Relaxed structures: WMo3S6Se2

One point defect at a time was put into WMo3S6Se2: S vacancy (site 2 of 3); S-on-Se antisite. The perfect cell has 24 atoms. Its lattice was held, and the atoms relaxed.

WMo3S6Se2 (Imm2), relaxed in r2SCAN+rVV10:
{"group": "Imm2", "cell": {"a": 3.206, "b": 25.289, "c": 5.547}, "sites": [["Mo", "2b", 0, 0.5, 0.6727], ["Mo", "4d", 0, 0.2501, 0.3334], ["S", "4d", 0, 0.0616, 0.3331], ["S", "4d", 0, 0.1889, 0.6662], ["S", "4d", 0, 0.3111, 0.6674], ["Se", "4d", 0, 0.4333, 0.3337], ["W", "2a", 0, 0, 0.6597]]}

A neutral S vacancy (site 2 of 3) in WMo3S6Se2 (Imm2), 24-atom cell, relaxed in r2SCAN+rVV10:
23
Lattice="3.2062 0 -5.5474 3.2062 0 5.5474 1.6031 -12.6443 -2.7737" pbc="T T T"
W 4.809 -12.632 -6.383
S 4.809 -11.082 -4.613
Mo 4.81 -6.314 -4.627
S 3.206 -7.864 -3.707
S 3.206 -4.773 -3.698
Se 3.187 -10.975 -1.865
Se 6.432 -10.976 -1.865
Mo 3.206 -6.322 -1.853
Mo 6.413 -6.318 -1.854
Mo 1.637 -0.001 -0.985
Mo 4.775 -0.001 -0.986
S 1.602 -7.863 -0.926
S 4.81 -7.863 -0.926
S 1.605 -4.771 -0.933
S 4.807 -4.771 -0.933
Mo 4.809 -6.314 0.921
Se 1.603 -1.681 0.94
Se 4.81 -1.681 0.94
S 4.809 -11.11 0.962
S 3.206 -7.862 1.842
S 3.206 -4.769 1.848
W 3.206 -0.008 1.894
S 3.206 -1.559 3.691

A neutral S vacancy (site 2 of 3) in WMo3S6Se2 (Imm2), 24-atom cell, relaxed in rVV10:
23
Lattice="3.2514 0 -5.6244 3.2514 0 5.6244 1.6257 -12.6438 -2.8122" pbc="T T T"
W 4.877 -12.636 -6.466
S 4.877 -11.059 -4.676
Mo 4.877 -6.313 -4.691
S 3.251 -7.883 -3.759
S 3.251 -4.752 -3.749
Se 3.233 -10.947 -1.891
Se 6.521 -10.948 -1.891
Mo 3.251 -6.32 -1.879
Mo 6.503 -6.317 -1.879
Mo 1.662 -0.004 -1.002
Mo 4.841 -0.004 -1.003
S 1.625 -7.882 -0.938
S 4.878 -7.881 -0.938
S 1.628 -4.749 -0.946
S 4.875 -4.749 -0.946
Mo 4.877 -6.312 0.934
Se 1.625 -1.715 0.95
Se 4.878 -1.716 0.95
S 4.877 -11.091 0.974
S 3.251 -7.881 1.867
S 3.251 -4.748 1.874
W 3.252 -0.013 1.922
S 3.252 -1.585 3.745

A neutral S-on-Se antisite in WMo3S6Se2 (Imm2), 24-atom cell, relaxed in r2SCAN+rVV10:
24
Lattice="3.2062 0 -5.5474 3.2062 0 5.5474 1.6031 -12.6443 -2.7737" pbc="T T T"
S 4.808 -11.116 -4.623
Mo 4.809 -6.312 -4.623
S 3.205 -7.859 -3.702
S 3.208 -4.766 -3.697
W 3.219 -0.025 -3.668
Se 3.206 -10.957 -1.851
Se 6.413 -10.987 -1.849
Mo 3.206 -6.314 -1.85
Mo 6.413 -6.314 -1.85
S 3.206 -1.582 -1.848
Mo 4.81 -0.024 -0.959
S 1.603 -7.859 -0.923
S 4.81 -7.858 -0.922
S 1.603 -4.765 -0.926
S 4.809 -4.767 -0.929
Mo 1.603 -0.022 -0.944
S 4.811 -11.116 0.924
Mo 4.809 -6.31 0.925
Se 4.81 -1.711 0.923
S 1.603 -1.549 0.928
S 3.207 -7.859 1.846
S 3.204 -4.766 1.85
W 3.193 -0.025 1.879
S 3.207 -1.582 3.699

A neutral S-on-Se antisite in WMo3S6Se2 (Imm2), 24-atom cell, relaxed in rVV10:
24
Lattice="3.2514 0 -5.6244 3.2514 0 5.6244 1.6257 -12.6438 -2.8122" pbc="T T T"
S 4.875 -11.095 -4.687
Mo 4.877 -6.311 -4.687
S 3.251 -7.879 -3.754
S 3.254 -4.745 -3.748
W 3.265 -0.026 -3.717
Se 6.503 -10.956 -1.876
Se 3.252 -10.925 -1.878
Mo 3.25 -6.314 -1.875
Mo 6.503 -6.314 -1.875
S 3.251 -1.605 -1.873
Mo 1.626 -0.024 -0.958
Mo 4.877 -0.025 -0.974
S 1.625 -7.878 -0.935
S 4.877 -7.877 -0.934
S 1.626 -4.744 -0.939
S 4.877 -4.747 -0.942
S 4.88 -11.095 0.937
Mo 4.877 -6.309 0.938
Se 4.877 -1.743 0.934
S 1.626 -1.571 0.94
S 3.252 -7.879 1.871
S 3.248 -4.745 1.876
W 3.238 -0.027 1.907
S 3.252 -1.605 3.752
